Relaxed structures: WP

A uniaxial stress strained WP along [11-20]. Positive strain is tensile. The atoms and the rest of the lattice relaxed, so that the only stress is the imposed one.

WP (P-6m2), -2% uniaxial strain along [11-20], relaxed in PBE (GPAW):
{"group": "Amm2", "cell": {"a": 3.229, "b": 3.182, "c": 5.655}, "sites": [["P", "2b", 0.5, 0, 0.6679], ["W", "2a", 0, 0, 0.9988]]}

WP (P-6m2), -1% uniaxial strain along [11-20], relaxed in PBE (GPAW):
{"group": "Amm2", "cell": {"a": 3.221, "b": 3.215, "c": 5.639}, "sites": [["P", "2b", 0.5, 0, 0.6673], ["W", "2a", 0, 0, 0.9994]]}

WP (P-6m2), +1% uniaxial strain along [11-20], relaxed in PBE (GPAW):
{"group": "Amm2", "cell": {"a": 3.205, "b": 3.28, "c": 5.609}, "sites": [["P", "2b", 0.5, 0, 0.334], ["W", "2a", 0, 0, 0.9994]]}

WP (P-6m2), +2% uniaxial strain along [11-20], relaxed in PBE (GPAW):
{"group": "Amm2", "cell": {"a": 3.197, "b": 3.312, "c": 5.594}, "sites": [["P", "2b", 0.5, 0, 0.3346], ["W", "2a", 0, 0, 0.9987]]}

WP (P-6m2), +2% uniaxial strain along [11-20], other dimensions held, relaxed in PBE (GPAW):
{"group": "Amm2", "cell": {"a": 3.213, "b": 3.312, "c": 5.624}, "sites": [["P", "2b", 0.5, 0, 0.3343], ["W", "2a", 0, 0, 0.9991]]}
